Al4Ga4SeSTe10 (P1)

Al4Ga4SeSTe10 was derived from In2Ga2STe5 (Cm; itself made from Ga2Te3 by substitution) by replacing In by Al, then replacing 50% of the S by Se in an ordered pattern.

How was it computed?
PBEsol: plane-wave DFT (VASP), gave the structure
HSE06: hybrid DFT (VASP), at the PBEsol geometry

Computing times, on virtual CPUs of a shared Intel Xeon server
Method | k-points | One run
PBEsol (VASP) | 3×3×2 | not given
r2SCAN (GPAW) | 3×3×2 | 11 min on 8 CPUs
mTASK (VASP) | 3×3×2 | not given
r2SCAN0 (VASP) | 2×2×1 | not given
HSE06 (VASP) | 2×2×1 | not given
One run is the wall time to compute the 20-atom cell from scratch, at fixed geometry with those k-points, plus any analysis of its bands, orbitals and charges, which differs between methods.

Spin-orbit coupling is left out of the properties listed below, though the crystal holds Te. The formation energy's elemental references include the S8 molecule.

Where are the atoms?
The crystal is triclinic (P1). Its primitive cell in extended XYZ format, in Å:
20
Lattice="-2.8555 2.0342 -6.1842 -0.0009 8.136 0.0002 8.9096 -2.0352 -6.1823" pbc="T T T"
Se 1.452 0.001 -2.057
S 1.557 4.071 -2.173
Ga 6.059 0 -8.125
Ga 6.066 4.062 -8.132
Ga 5.977 0.001 -4.161
Ga 5.99 4.065 -4.182
Al 2.877 6.053 -2.049
Al 2.875 2.087 -2.031
Al 0.172 8.136 -4.127
Al 0.235 4.069 -4.073
Te 4.358 2.034 -8.019
Te 4.364 6.097 -8.036
Te 4.27 6.097 -4.309
Te 4.263 2.039 -4.295
Te 7.628 0 -6.114
Te 7.648 4.065 -6.128
Te -1.484 6.078 -4.225
Te -1.483 2.058 -4.214
Te 1.62 8.125 -6.245
Te 1.627 4.075 -6.231

What does the calculation predict?
Property | PBEsol | HSE06
Band gap (eV) | 0.06 | 0.89
Formation energy (eV/atom) | −0.378 | n/a
Volume per atom (Å³) | 29.59 | n/a

mTASK in the program VASP disagrees on the band gap, giving 1.35 eV. r2SCAN in the program GPAW disagrees on the formation energy, giving −0.545 eV/atom.

What is known of its stability?
At 0 K, the machine-learned potential PET-OMAD-S finds no imaginary vibration in a supercell of 80 atoms.